Computed properties of MnSnCl6 (P312)

MnSnCl6 was built from MgSnF6 (P312) by replacing F by Cl, then replacing Mg by Mn.

Method
PBEsol: plane-wave DFT (VASP), gave the structure
HSE06: hybrid DFT (VASP), at the PBEsol geometry
PBEsol+U+SOC: plane-wave DFT (VASP; U = 4.5 eV on Mn d, U = 7.5 eV on Zn d), at the PBEsol geometry
MACE-MPA-0: machine-learned potential, relaxed for itself

Computing times, on virtual CPUs of a shared Intel Xeon server
Method | k-points | One run
PBEsol (VASP) | 5×5×4 | not given
PBEsol+U+SOC (VASP) | 5×5×4 | not given
r2SCAN (GPAW) | 5×5×4 | 11 min on 8 CPUs
mTASK (VASP) | 5×5×4 | not given
HSE06 (VASP) | 3×3×3 | not given
N12-SX (VASP) | 3×3×3 | not given
MACE-MPA-0 | n/a | under 1 s on 1 CPU
PBEsol+DMFT (w2dynamics) | 6×6×6 | not given
One run is the wall time to compute the 8-atom cell from scratch, at fixed geometry with those k-points, plus any analysis of its bands, orbitals and charges, which differs between methods. DMFT's k-points and times are for primitive cells, which can have fewer atoms, and one run covers its bands and all the iterations of its loop.

The formation energy's elemental references include antiferromagnetic fcc Mn. Bulk MnSnCl6 was computed with parallel spins. At its relaxed geometry under PBEsol, one antiparallel start ends about 20 meV per magnetic atom lower, so the moment, gap and stability given are not the ground state's.

Properties
Property | PBEsol | HSE06 | PBEsol+U+SOC | MACE-MPA-0
Band gap (eV) | 0.44 | 2.22 | 1.19 | n/a
Formation energy (eV/atom) | −0.958 | n/a | n/a | −1.062
Spin moment per atom (μB) | 0.63 | 0.62 | 0.62 | n/a
Volume per atom (Å³) | 22.80 | n/a | n/a | 24.83
Bulk modulus (GPa) | 37 | n/a | n/a | 30
Shear modulus (GPa) | 19 | n/a | n/a | 16

In PBEsol the valence edge is mainly Mn d and Cl p; the conduction edge is mainly Sn s, Cl p and Mn d. Dynamical mean-field theory (PBEsol+DMFT in w2dynamics; U = 6.8 eV and J = 0.76 eV on Mn d; a static U of 4 eV on Cl p) describes the paramagnet at 600 K. Such results depend on U and J, and a gap is typically 0.6 eV off. The paramagnet is an insulator, whose states are 38% Mn d just below the gap and 3% just above. It has a gap of about 1.9 eV and unscreened d moments of up to 4.8 μB.

Stability
At 0 K, PBEsol finds no imaginary vibration at the zone centre.

Structure
The crystal is trigonal, P312 (No. 149), with a = 6.099 Å, c = 5.663 Å. Its sites are Cl 6l (0.3361, 0.0011, 0.251); Mn 1a (0, 0, 0); Sn 1d (1/3, 2/3, 1/2). Mn has 6 Cl at 2.49 Å; Sn has 6 Cl at 2.47 Å.